Relaxed structures: Au2AgSn

In Au2AgSn, every Au atom was replaced by Pd or In. Each began in the structure of Au2AgSn, and the atoms and the lattice relaxed within its symmetry.

Au2AgSn (P4/mmm), relaxed in LDA (Quantum ESPRESSO):
{"group": "P4/mmm", "cell": {"a": 3.553, "c": 5.719}, "sites": [["Ag", "1c", 0.5, 0.5, 0], ["Au", "2g", 0, 0, 0.2415], ["Sn", "1d", 0.5, 0.5, 0.5]]}

Au2AgSn (P4/mmm), relaxed in OFR2 (VASP):
{"group": "P4/mmm", "cell": {"a": 3.63, "c": 5.735}, "sites": [["Ag", "1c", 0.5, 0.5, 0], ["Au", "2g", 0, 0, 0.2426], ["Sn", "1d", 0.5, 0.5, 0.5]]}

Au2AgSn (P4/mmm), relaxed in r2SCAN+rVV10 (VASP):
{"group": "P4/mmm", "cell": {"a": 3.633, "c": 5.779}, "sites": [["Ag", "1c", 0.5, 0.5, 0], ["Au", "2g", 0, 0, 0.2427], ["Sn", "1d", 0.5, 0.5, 0.5]]}

Pd2AgSn (P4/mmm), relaxed in PBEsol (VASP):
{"group": "P4/mmm", "cell": {"a": 3.348, "c": 5.9}, "sites": [["Ag", "1c", 0.5, 0.5, 0], ["Pd", "2g", 0, 0, 0.2561], ["Sn", "1d", 0.5, 0.5, 0.5]]}

Pd2AgSn (P4/mmm), relaxed in LDA (Quantum ESPRESSO):
{"group": "P4/mmm", "cell": {"a": 3.322, "c": 5.804}, "sites": [["Ag", "1c", 0.5, 0.5, 0], ["Pd", "2g", 0, 0, 0.2549], ["Sn", "1d", 0.5, 0.5, 0.5]]}

Pd2AgSn (P4/mmm), relaxed in OFR2 (VASP):
{"group": "P4/mmm", "cell": {"a": 3.35, "c": 5.924}, "sites": [["Ag", "1c", 0.5, 0.5, 0], ["Pd", "2g", 0, 0, 0.2573], ["Sn", "1d", 0.5, 0.5, 0.5]]}

Pd2AgSn (P4/mmm), relaxed in r2SCAN+rVV10 (VASP):
{"group": "P4/mmm", "cell": {"a": 3.345, "c": 5.994}, "sites": [["Ag", "1c", 0.5, 0.5, 0], ["Pd", "2g", 0, 0, 0.2586], ["Sn", "1d", 0.5, 0.5, 0.5]]}

Pd2AgSn (P4/mmm), held on the lattice of Au2AgSn, relaxed in r2SCAN (VASP):
{"group": "P4/mmm", "cell": {"a": 3.662, "c": 5.781}, "sites": [["Ag", "1c", 0.5, 0.5, 0], ["Pd", "2g", 0, 0, 0.2555], ["Sn", "1d", 0.5, 0.5, 0.5]]}

Pd2AgSn (P4/mmm), held on the lattice of Au2AgSn, relaxed in PBEsol (VASP):
{"group": "P4/mmm", "cell": {"a": 3.593, "c": 5.789}, "sites": [["Ag", "1c", 0.5, 0.5, 0], ["Pd", "2g", 0, 0, 0.254], ["Sn", "1d", 0.5, 0.5, 0.5]]}

Pd2AgSn (P4/mmm), held on the lattice of Au2AgSn, relaxed in LDA (Quantum ESPRESSO):
{"group": "P4/mmm", "cell": {"a": 3.553, "c": 5.719}, "sites": [["Ag", "1c", 0.5, 0.5, 0], ["Pd", "2g", 0, 0, 0.2526], ["Sn", "1d", 0.5, 0.5, 0.5]]}

Pd2AgSn (P4/mmm), held on the lattice of Au2AgSn, relaxed in OFR2 (VASP):
{"group": "P4/mmm", "cell": {"a": 3.63, "c": 5.734}, "sites": [["Ag", "1c", 0.5, 0.5, 0], ["Pd", "2g", 0, 0, 0.2543], ["Sn", "1d", 0.5, 0.5, 0.5]]}

Pd2AgSn (P4/mmm), held on the lattice of Au2AgSn, relaxed in r2SCAN+rVV10 (VASP):
{"group": "P4/mmm", "cell": {"a": 3.633, "c": 5.779}, "sites": [["Ag", "1c", 0.5, 0.5, 0], ["Pd", "2g", 0, 0, 0.2552], ["Sn", "1d", 0.5, 0.5, 0.5]]}
